Relaxed structures: Mg3Bi

The amount of Cd in Mg3Bi was varied, by putting it in place of one Bi atom in cells of 32 and 16 atoms. In each cell the atoms and the lattice relaxed.

Cd substituting for Bi in Mg3Bi (Pm-3m), 12.5% Cd, relaxed in PBEsol (VASP):
{"group": "Pm-3m", "cell": {"a": 9.081}, "sites": [["Bi", "1b", 0.5, 0.5, 0.5], ["Bi", "3c", 0, 0.5, 0.5], ["Bi", "3d", 0, 0, 0.5], ["Cd", "1a", 0, 0, 0], ["Mg", "12i", 0, 0.2421, 0.2421], ["Mg", "12j", 0.249, 0.249, 0.5]]}

Cd substituting for Bi in Mg3Bi (Pm-3m), 25% Cd, relaxed in PBEsol (VASP):
{"group": "Im-3m", "cell": {"a": 9.046}, "sites": [["Bi", "6b", 0, 0, 0.5], ["Cd", "2a", 0, 0, 0], ["Mg", "24h", 0, 0.2435, 0.2435]]}
